Relaxed structures: HfZrTa2N4

In HfZrTa2N4, every Hf atom was replaced by Ti or Nb. Each began in the structure of HfZrTa2N4, and the atoms and the lattice relaxed within its symmetry.

HfZrTa2N4 (Pmm2), relaxed in PBEsol (our DFT code):
{"group": "Pmm2", "cell": {"a": 3.035, "b": 5.476, "c": 5.278}, "sites": [["Hf", "1b", 0, 0.5, 0.1641], ["N", "2g", 0, 0.2543, 0.511], ["N", "2h", 0.5, 0.2486, 0.9892], ["Ta", "1a", 0, 0, 0.8323], ["Ta", "1d", 0.5, 0.5, 0.6671], ["Zr", "1c", 0.5, 0, 0.3362]]}

HfZrTa2N4 (Pmm2), relaxed in AM05 (VASP):
{"group": "Pmm2", "cell": {"a": 3.03, "b": 5.464, "c": 5.269}, "sites": [["Hf", "1b", 0, 0.5, 0.1639], ["N", "2g", 0, 0.2546, 0.5102], ["N", "2h", 0.5, 0.2492, 0.99], ["Ta", "1a", 0, 0, 0.8323], ["Ta", "1d", 0.5, 0.5, 0.6671], ["Zr", "1c", 0.5, 0, 0.3362]]}

HfZrTa2N4 (Pmm2), relaxed in r2SCAN+rVV10 (our DFT code):
{"group": "Pmm2", "cell": {"a": 3.04, "b": 5.513, "c": 5.29}, "sites": [["Hf", "1b", 0, 0.5, 0.1636], ["N", "2g", 0, 0.2544, 0.511], ["N", "2h", 0.5, 0.2491, 0.9892], ["Ta", "1a", 0, 0, 0.8321], ["Ta", "1d", 0.5, 0.5, 0.6672], ["Zr", "1c", 0.5, 0, 0.3365]]}

HfZrTa2N4 (Pmm2), relaxed in optB88-vdW (SIESTA):
{"group": "Pmm2", "cell": {"a": 3.062, "b": 5.567, "c": 5.324}, "sites": [["Hf", "1b", 0, 0.5, 0.1639], ["N", "2g", 0, 0.2545, 0.5107], ["N", "2h", 0.5, 0.2491, 0.9897], ["Ta", "1a", 0, 0, 0.8326], ["Ta", "1d", 0.5, 0.5, 0.6667], ["Zr", "1c", 0.5, 0, 0.3362]]}

TiZrTa2N4 (Pmm2), relaxed in AM05 (VASP):
{"group": "Pmm2", "cell": {"a": 2.989, "b": 5.397, "c": 5.198}, "sites": [["N", "2g", 0, 0.2581, 0.507], ["N", "2h", 0.5, 0.2545, 0.9937], ["Ta", "1a", 0, 0, 0.8339], ["Ta", "1d", 0.5, 0.5, 0.6698], ["Ti", "1b", 0, 0.5, 0.1615], ["Zr", "1c", 0.5, 0, 0.3335]]}

TiZrTa2N4 (Pmm2), relaxed in r2SCAN+rVV10 (our DFT code):
{"group": "Pmm2", "cell": {"a": 2.997, "b": 5.441, "c": 5.215}, "sites": [["N", "2g", 0, 0.2585, 0.5076], ["N", "2h", 0.5, 0.255, 0.9934], ["Ta", "1a", 0, 0, 0.8339], ["Ta", "1d", 0.5, 0.5, 0.6706], ["Ti", "1b", 0, 0.5, 0.16], ["Zr", "1c", 0.5, 0, 0.3336]]}

NbZrTa2N4 (Pmm2), relaxed in PBEsol (our DFT code):
{"group": "Pmm2", "cell": {"a": 2.995, "b": 5.512, "c": 5.201}, "sites": [["N", "2g", 0, 0.2583, 0.509], ["N", "2h", 0.5, 0.253, 0.991], ["Nb", "1b", 0, 0.5, 0.1653], ["Ta", "1a", 0, 0, 0.8333], ["Ta", "1d", 0.5, 0.5, 0.6682], ["Zr", "1c", 0.5, 0, 0.3332]]}

NbZrTa2N4 (Pmm2), relaxed in AM05 (VASP):
{"group": "Pmm2", "cell": {"a": 2.998, "b": 5.512, "c": 5.206}, "sites": [["N", "2g", 0, 0.2577, 0.5104], ["N", "2h", 0.5, 0.2517, 0.9896], ["Nb", "1b", 0, 0.5, 0.1653], ["Ta", "1a", 0, 0, 0.833], ["Ta", "1d", 0.5, 0.5, 0.6685], ["Zr", "1c", 0.5, 0, 0.3332]]}

NbZrTa2N4 (Pmm2), relaxed in r2SCAN+rVV10 (our DFT code):
{"group": "Pmm2", "cell": {"a": 3.001, "b": 5.56, "c": 5.212}, "sites": [["N", "2g", 0, 0.2588, 0.5097], ["N", "2h", 0.5, 0.2531, 0.9904], ["Nb", "1b", 0, 0.5, 0.1649], ["Ta", "1a", 0, 0, 0.8334], ["Ta", "1d", 0.5, 0.5, 0.6685], ["Zr", "1c", 0.5, 0, 0.3331]]}

NbZrTa2N4 (Pmm2), relaxed in optB88-vdW (SIESTA):
{"group": "Pmm2", "cell": {"a": 3.024, "b": 5.608, "c": 5.251}, "sites": [["N", "2g", 0, 0.2585, 0.5095], ["N", "2h", 0.5, 0.2528, 0.9905], ["Nb", "1b", 0, 0.5, 0.1652], ["Ta", "1a", 0, 0, 0.8335], ["Ta", "1d", 0.5, 0.5, 0.6683], ["Zr", "1c", 0.5, 0, 0.333]]}

NbZrTa2N4 (Pmm2), held on the lattice of HfZrTa2N4, relaxed in r2SCAN (our DFT code):
{"group": "Pmm2", "cell": {"a": 3.047, "b": 5.524, "c": 5.302}, "sites": [["N", "2g", 0, 0.2584, 0.5109], ["N", "2h", 0.5, 0.253, 0.9893], ["Nb", "1b", 0, 0.5, 0.1643], ["Ta", "1a", 0, 0, 0.8333], ["Ta", "1d", 0.5, 0.5, 0.669], ["Zr", "1c", 0.5, 0, 0.333]]}

NbZrTa2N4 (Pmm2), held on the lattice of HfZrTa2N4, relaxed in PBEsol (our DFT code):
{"group": "Pmm2", "cell": {"a": 3.035, "b": 5.476, "c": 5.278}, "sites": [["N", "2g", 0, 0.258, 0.5099], ["N", "2h", 0.5, 0.2528, 0.9902], ["Nb", "1b", 0, 0.5, 0.1649], ["Ta", "1a", 0, 0, 0.8331], ["Ta", "1d", 0.5, 0.5, 0.6686], ["Zr", "1c", 0.5, 0, 0.3331]]}

NbZrTa2N4 (Pmm2), held on the lattice of HfZrTa2N4, relaxed in AM05 (VASP):
{"group": "Pmm2", "cell": {"a": 3.03, "b": 5.465, "c": 5.269}, "sites": [["N", "2g", 0, 0.2573, 0.5112], ["N", "2h", 0.5, 0.2515, 0.9889], ["Nb", "1b", 0, 0.5, 0.165], ["Ta", "1a", 0, 0, 0.8329], ["Ta", "1d", 0.5, 0.5, 0.6689], ["Zr", "1c", 0.5, 0, 0.3331]]}

NbZrTa2N4 (Pmm2), held on the lattice of HfZrTa2N4, relaxed in r2SCAN+rVV10 (our DFT code):
{"group": "Pmm2", "cell": {"a": 3.04, "b": 5.513, "c": 5.29}, "sites": [["N", "2g", 0, 0.2583, 0.5107], ["N", "2h", 0.5, 0.2529, 0.9894], ["Nb", "1b", 0, 0.5, 0.1645], ["Ta", "1a", 0, 0, 0.8332], ["Ta", "1d", 0.5, 0.5, 0.669], ["Zr", "1c", 0.5, 0, 0.3329]]}
